Computed properties of C16H28N2O2Hg (C2)

C16H28N2O2Hg was built from C16H28N2O2Zn (C2) by replacing Zn by Hg.

How was it computed?
We optimised the atoms and lattice with plane-wave HSE06+D3 in VASP, keeping the symmetry. For comparison we relaxed it with r2SCAN+D3(BJ) (our DFT code).

Computing times, on virtual CPUs of a shared Intel Xeon server
Method | k-points | One run
HSE06+D3 (VASP) | 3×3×3 | not given
r2SCAN+D3(BJ) (our DFT code) | 4×4×4 | 4.4 min on 8 CPUs
r2SCAN+rVV10 (our DFT code) | 4×4×4 | 84 s on 8 CPUs
RS-DDH (VASP) | 2×2×2 | not given
One run is the wall time to compute the 98-atom cell from scratch, at fixed geometry with those k-points, plus any analysis of its bands, orbitals and charges, which differs between methods. One run of RS-DDH (VASP) leaves out the run for its permittivity. Semilocal runs correct the energies, forces and stresses of HSE06+D3 (VASP) for a coarse k-mesh, and a single run's time leaves them out.

An atom moved by 1.1 Å as the cell relaxed, so its bonds may not be those that it was built with. The cell's proportions changed by 59% as it relaxed. Spin-orbit coupling is left out of the properties listed below, though the crystal holds Hg. The formation energy's elemental references include diamond-cubic C. HSE06+D3 (VASP): In tests on layered crystals, this functional mostly had a layer's own lattice within 1%, but put the layers 2 to 3% too far apart. The HSE06+D3 k-mesh is coarse, which can put its gap about 0.1 eV off. A review of the runs doubts the band gap from RS-DDH (VASP), as the k-mesh, or the interpolation on it, may be too coarse.

What does the calculation predict?
Property | Method and value
Band gap (eV) | HSE06+D3 gives 3.79, r2SCAN+D3(BJ) gives 2.89
Formation energy (eV/atom) | r2SCAN+D3(BJ) gives −0.199
Volume per atom (Å³) | HSE06+D3 gives 8.83, r2SCAN+D3(BJ) gives 8.71

In HSE06+D3 the gap is indirect. The hybrid RS-DDH in the program VASP disagrees on the band gap, giving 6.36 eV. The machine-learned potential MACE-MPA-0+D3(BJ) has no result, as it relaxes the crystal to another structure.

Where are the atoms?
The crystal is monoclinic (C2). Its primitive cell in extended XYZ format, in Å:
98
Lattice="0 -4.5509 0 -11.1218 2.2755 -0.3296 -0.6559 2.2755 -17.1182" pbc="T T T"
H -9.025 -0.023 -6.739
H -2.752 -0.023 -10.709
H -9.561 1.331 -5.744
H -2.217 1.331 -11.704
H -7.93 0.648 -5.519
H -3.848 0.648 -11.928
H -10.066 2.092 -8.039
H -1.712 -2.459 -9.409
H -10.401 0.134 -9.872
H -1.377 0.134 -7.576
H -10.945 3.01 -9.684
H -0.833 -1.541 -7.764
H -9.992 -1.068 -11.087
H -1.786 -1.068 -6.361
H -6.976 1.023 -10.587
H -4.801 1.023 -6.861
H -8.66 0.729 -10.939
H -3.118 0.729 -6.508
H -6.34 -1.039 -11.841
H -5.438 -1.039 -5.607
H -8.013 -1.285 -12.285
H -3.765 -1.285 -5.163
H -6.766 -0.098 -14.118
H -5.012 -0.098 -3.33
H -6.353 1.194 -12.988
H -5.425 1.194 -4.46
H -8.028 0.944 -13.475
H -3.75 0.944 -3.972
H -7.883 2.791 -15.321
H -3.895 -1.76 -2.127
H -7.102 2.246 -16.822
H -4.675 -2.305 -0.626
H -8.511 1.382 -16.168
H -3.267 -3.169 -1.279
H -6.892 1.354 -1.379
H -4.886 1.354 -16.069
H -8.158 -1.842 -4.116
H -3.619 -1.842 -13.332
H -6.726 -2.11 -3.124
H -5.051 2.44 -14.324
H -7.525 -0.538 -3.114
H -4.253 -0.538 -14.334
H -9.561 -0.255 -3.53
H -2.217 -0.255 -13.918
H -10.848 0.125 -2.407
H -0.929 0.125 -15.041
H -10.824 2.286 -4.289
H -0.954 -2.265 -13.159
H -0.955 0.342 -2.789
H -10.823 0.342 -14.658
H -1.637 -3.378 -5.031
H -10.141 1.173 -12.417
H -0.204 -2.363 -5.121
H -11.574 2.188 -12.327
H -1.452 -2.022 -3.914
H -10.326 2.529 -13.534
C -8.697 0.898 -6.25
C -3.081 0.898 -11.198
C -8.13 1.856 -7.267
C -3.648 1.856 -10.18
C -9.045 2.42 -8.178
C -2.733 -2.131 -9.27
C -8.868 -1.235 -9.245
C -2.91 -1.235 -8.202
C -10.122 -0.913 -10.017
C -1.655 -0.913 -7.431
C -7.7 0.232 -10.786
C -4.077 0.232 -6.662
C -7.276 -0.512 -12.047
C -4.502 -0.512 -5.401
C -7.098 0.431 -13.223
C -4.68 0.431 -4.225
C -8.058 2.364 -16.312
C -3.72 -2.186 -1.136
C -9.024 3.252 -17.053
C -2.754 -1.298 -0.394
C -7.91 1.595 -1.11
C -3.868 1.595 -16.338
C -8.543 -2.059 -1.991
C -3.235 2.492 -15.457
C -7.693 -1.616 -3.156
C -4.085 -1.616 -14.292
C -10.336 -0.699 -2.906
C -1.442 -0.699 -14.542
C -0.218 -3.728 -3.439
C -11.56 0.823 -14.009
C -0.915 -2.821 -4.432
C -10.862 1.73 -13.016
N -7.75 -0.639 -9.617
N -4.028 -0.639 -7.831
N -9.762 -1.567 -1.886
N -2.016 -1.567 -15.562
O -6.889 2.061 -7.221
O -4.888 2.061 -10.227
O -10.168 3.373 -16.534
O -1.609 -1.178 -0.914
Hg -5.889 -0.862 -8.724
Hg 0 -4.15 0